Computed properties of Cd2Zn5Se7 (R3m)

Cd2Zn5Se7 was built from Cd2Zn5S7 (R3m; itself made from ZnS by substitution) by replacing S by Se.

Method
We optimised the atoms and lattice with plane-wave r2SCAN, keeping the symmetry. We then ran the hybrid HSE06 on the result.

Computing times, on virtual CPUs of a shared AMD EPYC server
Method | k-points | One run
r2SCAN | 7×7×7 | 2.8 min on 2 CPUs
r2SCAN+D3(BJ)-ATM | 7×7×7 | 90 s on 2 CPUs
HSE12s | 4×4×4 | 92 s on 6 CPUs
HSE06 | 4×4×4 | 86 s on 6 CPUs
One run is the wall time to compute the 14-atom cell from scratch, at fixed geometry with those k-points, plus any analysis of its bands, orbitals and charges, which differs between methods.

For the thermal conductivity, force constants were fitted to randomly displaced supercells, with k-meshes of their own, for the phonons' Boltzmann equation with three-phonon, four-phonon and isotope scattering. The crystal is perfect, ordered and at its 0 K volume, and conduction and scattering by electrons are left out. With r2SCAN or PBEsol, half of about 90 measured crystals came within a fifth and nine in ten within a factor of 2, not counting the softest and most anharmonic, for which no value is given. Where no program gave Born charges under r2SCAN, PBEsol's were used, which in eleven tests changed a value by up to 4%. A random alloy can conduct several times less than an ordered one, and tens of times less if its masses differ widely. A learned potential lacks long-range dipole forces, and is typically 10 to 25% from DFT.

Structure
data_Cd2Zn5Se7
_symmetry_space_group_name_H-M 'R3m'
_symmetry_Int_Tables_number 160
_cell_length_a 4.084
_cell_length_b 4.084
_cell_length_c 70.939
_cell_angle_alpha 90
_cell_angle_beta 90
_cell_angle_gamma 120
loop_
_atom_site_label
_atom_site_fract_x
_atom_site_fract_y
_atom_site_fract_z
Se1 0 0 0.0365
Se2 0 0 0.7486
Se3 0 0 0.4679
Se4 0 0 0.847
Se5 0 0 0.5595
Se6 0 0 0.9384
Se7 0 0 0.3172
Zn1 0 0 0.7142
Zn2 0 0 0.8124
Zn3 0 0 0.5248
Zn4 0 0 0.9039
Zn5 0 0 0.2827
Cd1 0 0 0.9993
Cd2 0 0 0.4307

Stability
At 0 K, r2SCAN finds no imaginary vibration at the zone centre, though PBEsol in a DFT program finds a vibration that is very soft or unstable.

Properties
Property | Method and value
Band gap (eV) | r2SCAN gives 1.32, HSE06 gives 1.83
Formation energy (eV/atom) | r2SCAN gives −0.799
Volume per atom (Å³) | r2SCAN gives 24.40
Mean lattice thermal conductivity at 300 K (W/(m K)) | r2SCAN gives 5.80

In r2SCAN the gap is direct; the valence edge is mainly Se p; the conduction edge is mainly Zn s and Se s. PBEsol in a DFT program disagrees on the band gap, giving 0.74 eV.